Magnetic moments of RbVO3 (Pbcm)

The starting structure is Materials Project mp-19031.

Method
VASP relaxed the atoms and the lattice in PBE+U, with PBE PAW potentials (O, V_pv, Rb_sv), a 520 eV cutoff, Gaussian smearing of 0.05 eV, U = 3.25 eV on V d and 4×2×4 k-points along the computed cell's own vectors. r2SCAN was run once at that geometry, with no U, from the same starting spins. The spins are collinear and spin–orbit coupling is left out, so no moment has an orbital part. An atom's moment is the part within a sphere round it, so the atoms' moments needn't add up to the cell's.

Computing times, on virtual CPUs of a shared Intel Xeon server
Method | k-points | Work | Runs | Total CPU time
PBE+U (VASP) | 4×2×4 | 1 cell of 20 atoms, relaxed | 5 | 1.9 h
r2SCAN (VASP) | 4×2×4 | 1 cell of 20 atoms, fixed geometry | 1 | 73 min
A total includes any relaxation, mostly from another method's geometry, and further runs for band edges, spin states, other properties or references, whose cells and meshes can differ.

The PBE+U formation energy is against the pure elements, each relaxed by the same method but with no U on V. It includes the fitted corrections of Wang et al. (2021) that the Materials Project uses: −0.687 eV for each O and −1.700 eV for each V. In a test on known compounds, such values lay typically 0.05 eV per atom from measured enthalpies, and over 0.18 in one case of ten. It doesn't show whether the crystal is stable against other compounds.

Structure
The crystal is orthorhombic, Pbcm (No. 57), with a = 5.520 Å, b = 11.608 Å, c = 5.818 Å. These and the sites are of the conventional cell, and the computed one has 20 atoms.

Element | Site | Position | Spin moment in PBE+U (μB) | Spin moment in r2SCAN (μB)
O | 4c | 0.4255, 1/4, 0 | 0.00 | 0.00
O | 4d | 0.3810, 0.4612, 1/4 | 0.00 | 0.00
O | 4d | 0.1745, 0.8529, 1/4 | 0.00 | 0.00
V | 4d | 0.5233, 0.3345, 1/4 | 0.00 | 0.00
Rb | 4d | 0.0613, 0.1032, 1/4 | 0.00 | 0.00

Results
Net spin moment of the 20-atom cell: PBE+U gives 0.00 μB, r2SCAN gives 0.01 μB
Formation energy: PBE+U gives −2.415 eV/atom
Volume: PBE+U gives 18.64 Å³ per atom

In PBE+U the state given has no atom with a moment of 0.1 μB or more, and a gap at the computed k-points. Its spins started with sizes of 3 μB on V. The crystal was first relaxed from a start with parallel spins, and two other patterns of signs were then tried at that geometry. Both ended with much the same moments as the first. An order that wasn't tried may lie lower. The relaxation kept the symmetry of the atoms and their starting spins. Any distortions of under 0.02 Å were then averaged out.

Experiment
The measured lattice constant a is 5.261 Å (Hawthorne and Calvo, 1977), while PBE+U gives 5.520 Å. The measured lattice constant b is 11.425 Å (Hawthorne and Calvo, 1977), while PBE+U gives 11.608 Å. The measured lattice constant c is 5.715 Å (Hawthorne and Calvo, 1977), while PBE+U gives 5.818 Å.